Relaxed structures: Ni3Fe

In Ni3Fe, every Fe atom was replaced by Co, Sn or Pt. Each began in the structure of Ni3Fe, and the atoms and the lattice relaxed within its symmetry.

Ni3Fe (P63/mmc), spin-polarized, relaxed in PBEsol (VASP):
{"group": "P6_3/mmc", "cell": {"a": 4.936, "c": 4.011}, "sites": [["Fe", "2d", "1/3", "2/3", 0.75], ["Ni", "6h", 0.1657, 0.3314, 0.25]]}

Ni3Fe (P63/mmc), spin-polarized, relaxed in LDA (our DFT code):
{"group": "P6_3/mmc", "cell": {"a": 4.88, "c": 3.963}, "sites": [["Fe", "2d", "1/3", "2/3", 0.75], ["Ni", "6h", 0.1659, 0.3318, 0.25]]}

Ni3Co (P63/mmc), spin-polarized, relaxed in PBEsol (VASP):
{"group": "P6_3/mmc", "cell": {"a": 4.898, "c": 4.003}, "sites": [["Co", "2d", "1/3", "2/3", 0.75], ["Ni", "6h", 0.1673, 0.3347, 0.25]]}

Ni3Co (P63/mmc), spin-polarized, relaxed in LDA (our DFT code):
{"group": "P6_3/mmc", "cell": {"a": 4.846, "c": 3.957}, "sites": [["Co", "2d", "1/3", "2/3", 0.75], ["Ni", "6h", 0.1673, 0.3345, 0.25]]}

Ni3Sn (P63/mmc), relaxed in PBEsol (VASP):
{"group": "P6_3/mmc", "cell": {"a": 5.231, "c": 4.194}, "sites": [["Ni", "6h", 0.1595, 0.3191, 0.25], ["Sn", "2d", "1/3", "2/3", 0.75]]}

Ni3Pt (P63/mmc), spin-polarized, relaxed in LDA (our DFT code) (doubtful):
{"group": "P6_3/mmc", "cell": {"a": 5.049, "c": 4.106}, "sites": [["Ni", "6h", 0.1622, 0.3245, 0.25], ["Pt", "2d", "1/3", "2/3", 0.75]]}

Ni3Pt (P63/mmc), held on the lattice of Ni3Fe, spin-polarized, relaxed in PBEsol (VASP) (doubtful):
{"group": "P6_3/mmc", "cell": {"a": 4.936, "c": 4.011}, "sites": [["Ni", "6h", 0.1622, 0.3244, 0.25], ["Pt", "2d", "1/3", "2/3", 0.75]]}

Ni3Pt (P63/mmc), held on the lattice of Ni3Fe, spin-polarized, relaxed in LDA (our DFT code) (doubtful):
{"group": "P6_3/mmc", "cell": {"a": 4.88, "c": 3.963}, "sites": [["Ni", "6h", 0.162, 0.3239, 0.25], ["Pt", "2d", "1/3", "2/3", 0.75]]}

Ni3Pt (P63/mmc), held on the lattice of Ni3Fe, spin-polarized, relaxed in r2SCAN (our DFT code) (doubtful):
{"group": "P6_3/mmc", "cell": {"a": 4.977, "c": 4.041}, "sites": [["Ni", "6h", 0.1623, 0.3247, 0.25], ["Pt", "2d", "1/3", "2/3", 0.75]]}
